Crystal record: Au2InSn (Cm)

Au2InSn was built from Au2InSn (P21/m) by relaxing it anew from a structure of space group R3m, then rearranging the In and Sn atoms into a pattern of space group Cm.

Method
r2SCAN: meta-GGA DFT (VASP), gave the structure
PBEsol: plane-wave DFT (VASP), relaxed for itself
PET-OMat-S: machine-learned potential, relaxed for itself

Computing times, on virtual CPUs of a shared Intel Xeon server
Method | k-points | One run
r2SCAN (VASP) | 5×5×5 | not given
r2SCAN (GPAW) | 5×5×5 | 16 min on 8 CPUs
PBEsol (VASP) | 5×5×5 | not given
PET-OMat-S | n/a | under 1 s on 1 CPU
One run is the wall time to compute the 16-atom cell from scratch, at fixed geometry with those k-points, plus any analysis of its bands, orbitals and charges, which differs between methods.

The density of states is a broadened average over interpolated bands, and can be 20% or more from the value at the Fermi level itself. The k-mesh alone can make changes of about 3% in the density of states, so its trend here is hardly resolved.

Structure
data_Au2InSn
_symmetry_space_group_name_H-M 'Cm'
_symmetry_Int_Tables_number 8
_cell_length_a 13.615
_cell_length_b 8.055
_cell_length_c 7.955
_cell_angle_alpha 90
_cell_angle_beta 122.04
_cell_angle_gamma 90
loop_
_atom_site_label
_atom_site_fract_x
_atom_site_fract_y
_atom_site_fract_z
In1 0.9181 0 0.5915
Sn1 0.1679 0.2492 0.0872
Sn2 0.4103 0 0.597
In2 0.0815 0 0.4118
In3 0.3363 0.2543 0.9122
Sn3 0.5848 0 0.4161
Au1 0.0036 0 0.003
Au2 0.2488 0.2523 0.4986
Au3 0.5017 0 0.007
Au4 0.1674 0 0.8296
Au5 0.4131 0.245 0.3312
Au6 0.6599 0 0.8257

Properties
Formation energy (eV/atom): r2SCAN gives −0.116, PBEsol gives −0.112, PET-OMat-S gives −0.152
Volume per atom (Å³): r2SCAN gives 23.11, PBEsol gives 22.45, PET-OMat-S gives 23.93
Bulk modulus (GPa): PET-OMat-S gives 64
Density of states within 0.4 eV of E_F (states/eV per atom): r2SCAN gives 0.38, PBEsol gives 0.39

It has no band gap in r2SCAN.

Stability
At 0 K, PET-OMat-S finds no imaginary vibration at the zone centre. In r2SCAN another ordering, of space group R3m, lies 22 meV/atom lower.